Trigonal SrAsFeReO6 from first principles

This crystal was derived from SrBiFeMnO6 (R3) by replacing Bi by As, then replacing Mn by Re.

How was it computed?
PBE: plane-wave DFT (VASP), gave the structure
PET-OMat-S: machine-learned potential, relaxed for itself

Computing times, on virtual CPUs of a shared server
Method | k-points | One run
PBE (VASP) | 7×7×7 | 2.8 min on 6 CPUs
MS2 (VASP) | 7×7×7 | 11 min on 8 CPUs
PET-OMat-S | n/a | under 1 s on 1 CPU
One run is the wall time to compute the 10-atom cell from scratch, at fixed geometry with those k-points, plus any analysis of its bands, orbitals and charges, which differs between methods.

Spin-orbit coupling is left out of the properties listed below, though the crystal holds Re. Bulk SrAsFeReO6 was computed with one antiparallel order, which can lower its symmetry. At its relaxed geometry under PBE, the parallel order ends within 15 meV per magnetic atom, so the true order is left open.

Where are the atoms?
data_SrAsFeReO6
_symmetry_space_group_name_H-M 'R3'
_symmetry_Int_Tables_number 146
_cell_length_a 5.686
_cell_length_b 5.686
_cell_length_c 14.282
_cell_angle_alpha 90
_cell_angle_beta 90
_cell_angle_gamma 120
loop_
_atom_site_label
_atom_site_fract_x
_atom_site_fract_y
_atom_site_fract_z
O1 0.1993 0.2939 0.0994
O2 0.4491 0.0011 0.2582
Re1 0 0 0.9881
Fe1 0 0 0.5177
Sr1 0 0 0.7401
As1 0 0 0.1813

Sr has 6 O at 2.58 to 2.70 Å; Fe has 6 O at 1.98 to 2.22 Å; Re has 6 O at 1.89 to 2.17 Å.

What does the calculation predict?
Property | PBE | PET-OMat-S
Band gap (eV) | 0.12 | n/a
Formation energy (eV/atom) | −1.580 | n/a
Spin moment per atom (μB) | 0.20 | n/a
Volume per atom (Å³) | 13.33 | 13.57
Bulk modulus (GPa) | n/a | 70

The PBE gap is so narrow that the bands may be crossed or inverted.

What is known of its stability?
At 0 K, PET-OMat-S finds no imaginary vibration in a supercell of 80 atoms.